Relaxed structures: La2Al2Ge

One point defect at a time was put into La2Al2Ge: Al vacancy (next to 1 Al and 2 Ge); La vacancy (12-fold site); Ge interstitial. The perfect cell has 30 atoms. Its lattice was held, and the atoms relaxed.

A neutral Al vacancy (next to 1 Al and 2 Ge) in La2Al2Ge (Cmcm), 30-atom cell, relaxed in r2SCAN:
29
Lattice="-4.1642 0 4.6082 8.3284 0 4.6082 2.0821 13.5016 4.6082" pbc="T T T"
La 4.166 2.021 3.443
La -0.002 2.021 3.469
La 2.082 5.516 3.456
Ge 2.082 8.808 3.456
Al 2.099 0.613 5.728
Al 2.09 3.217 5.749
Ge 4.161 4.746 5.75
Al -2.099 0.613 5.793
Al 6.246 0.622 5.76
Al -2.09 3.217 5.772
Al 6.246 3.225 5.76
Ge 0 4.708 5.76
La 0 7.993 5.76
La 2.067 11.471 5.811
La 4.162 8.101 5.896
Ge 6.36 8.713 8.031
Al 8.352 10.272 8.031
La 4.164 2.018 8.064
La 2.093 5.526 8.075
La 6.235 5.526 8.053
Ge 1.968 8.713 8.098
Al -0.024 10.272 8.098
Al 4.164 12.781 8.064
Al -0.002 12.865 8.078
Al 8.33 12.865 8.051
La 4.167 8.101 10.232
La 6.261 11.471 10.318
Ge 4.168 4.746 10.379
La 2.082 11.477 10.369

A neutral Al vacancy (next to 1 Al and 2 Ge) in La2Al2Ge (Cmcm), 30-atom cell, relaxed in PBEsol:
29
Lattice="-4.0958 0 4.5301 8.1916 0 4.5301 2.0479 13.437 4.5301" pbc="T T T"
La -0.006 2.021 3.409
La 4.102 2.021 3.386
La 2.048 5.511 3.398
Ge 2.048 8.733 3.398
Al 2.059 0.608 5.628
Al 2.058 3.199 5.65
Al -2.059 0.608 5.697
Al 6.144 0.617 5.663
Al -2.058 3.199 5.675
Al 6.144 3.213 5.663
Ge 0 4.682 5.663
Ge 4.095 4.728 5.651
La 0 7.912 5.663
La 2.048 11.385 5.724
La 4.098 8.023 5.779
La 4.096 2.026 7.928
La 2.056 5.54 7.933
La 6.135 5.54 7.923
Ge 1.985 8.74 7.95
Ge 6.206 8.74 7.906
Al -0.034 10.224 7.932
Al 8.226 10.224 7.923
Al 4.096 12.706 7.928
Al -0.024 12.799 7.94
Al 8.215 12.799 7.915
La 4.094 8.023 10.076
La 6.144 11.385 10.132
Ge 4.096 4.728 10.204
La 2.048 11.382 10.193

A neutral La vacancy (12-fold site) in La2Al2Ge (Cmcm), 30-atom cell, relaxed in r2SCAN:
29
Lattice="-4.1642 0 4.6082 8.3284 0 4.6082 2.0821 13.5016 4.6082" pbc="T T T"
La 4.25 1.992 3.276
La 2.058 5.515 3.414
La -0.094 1.952 3.459
Ge 2.063 8.757 3.502
Al 2.194 3.225 5.642
Ge 4.172 4.842 5.63
Al 6.173 3.229 5.711
Ge -0.005 4.618 5.713
Al -1.969 0.594 5.798
Al 2.573 0.667 5.785
Al 5.676 0.688 5.824
Al -2.162 3.177 5.786
Ge 8.27 4.737 5.826
La -0.015 7.99 5.799
La 4.153 8.011 5.796
La 1.984 11.455 5.939
La 2.135 5.488 8.013
La 6.162 5.465 8.074
Ge 2.05 8.834 8.106
Ge 6.257 8.777 8.085
Al 4.173 10.306 8.079
Al 8.362 10.306 8.097
Al 4.146 12.897 8.099
Al -0.094 10.324 8.178
Al -0.576 12.954 8.161
Al 8.739 12.963 8.16
La 6.255 11.354 10.348
La 4.153 7.997 10.385
La 2.138 11.518 10.392

A neutral La vacancy (12-fold site) in La2Al2Ge (Cmcm), 30-atom cell, relaxed in PBEsol:
29
Lattice="-4.0958 0 4.5301 8.1916 0 4.5301 2.0479 13.437 4.5301" pbc="T T T"
La 4.179 2.005 3.214
La 2.027 5.518 3.341
La -0.077 1.947 3.389
Ge 2.027 8.713 3.454
Al 2.151 3.208 5.51
Ge 4.108 4.818 5.51
Al 6.069 3.205 5.631
Ge -0.005 4.599 5.604
Al -1.906 0.588 5.699
Al 2.511 0.663 5.693
Al 5.555 0.676 5.728
Al -2.131 3.162 5.66
Ge 8.13 4.721 5.726
La -0.016 7.92 5.709
La 4.088 7.943 5.701
La 1.943 11.393 5.854
La 2.105 5.496 7.866
La 6.066 5.49 7.93
Al 4.107 10.252 7.937
Ge 6.156 8.737 7.959
Ge 2.017 8.784 7.974
Al 8.221 10.265 7.967
Al 4.082 12.834 7.968
Al -0.548 12.875 8.025
Al 8.58 12.904 8.034
Al -0.087 10.272 8.062
La 4.082 7.939 10.221
La 6.15 11.292 10.182
La 2.106 11.453 10.221

A neutral Ge interstitial in La2Al2Ge (Cmcm), 30-atom cell, relaxed in r2SCAN:
31
Lattice="-4.1642 0 4.6082 8.3284 0 4.6082 2.0821 13.5016 4.6082" pbc="T T T"
Al 1.875 0.608 1.307
La 4.146 2.109 3.409
La -0.15 2.098 3.472
La 1.972 5.504 3.518
Ge 1.955 8.815 3.574
Al 5.916 0.611 5.827
Al 2.946 0.651 5.835
Al 2.061 3.134 5.76
Ge -0.065 4.667 5.82
Ge 4.075 4.705 5.824
La 4 7.848 5.814
La 2.022 11.44 5.844
Al -2.169 3.193 5.857
Al 6.101 3.205 5.88
Ge 8.211 4.686 5.884
La -0.124 7.984 5.884
Ge 5.408 10.337 6.243
Al 5.139 12.576 7.772
Ge 1.947 8.591 8.018
La 1.994 5.446 8.133
Al -0.197 12.911 8.135
Al 8.141 12.893 8.07
La 6.115 5.466 8.182
Al 0.013 10.299 8.232
Al 8.141 10.286 8.188
La 4.07 2.088 8.286
Ge 6.061 8.598 8.335
Al 3.972 10.176 8.316
La 2.575 12.57 9.68
La 3.853 8.024 10.53
La 6.182 11.295 10.589

A neutral Ge interstitial in La2Al2Ge (Cmcm), 30-atom cell, relaxed in PBEsol:
31
Lattice="-4.0958 0 4.5301 8.1916 0 4.5301 2.0479 13.437 4.5301" pbc="T T T"
Al 1.754 0.592 1.364
La 4.094 2.102 3.339
La -0.188 2.112 3.448
La 1.943 5.5 3.469
Ge 1.924 8.758 3.516
Al 2.022 3.091 5.635
Al 2.972 0.619 5.712
Al 5.915 0.594 5.726
Ge -0.072 4.64 5.727
Ge 3.997 4.684 5.725
La 3.94 7.802 5.74
La 1.982 11.344 5.746
Al -2.158 3.175 5.789
Al 5.997 3.18 5.791
Ge 8.066 4.678 5.797
La -0.124 7.914 5.785
Ge 5.404 10.298 6.077
Al 5.125 12.518 7.644
Ge 1.913 8.519 7.913
Al 8.053 12.829 7.906
La 1.959 5.411 7.994
La 6.002 5.456 8.05
Al 7.997 10.23 8.028
Al -0.33 12.845 8.024
La 3.998 2.098 8.14
Al 0.018 10.244 8.091
Ge 5.951 8.581 8.185
Al 3.877 10.172 8.183
La 2.506 12.645 9.435
La 3.816 7.944 10.348
La 6.091 11.217 10.395
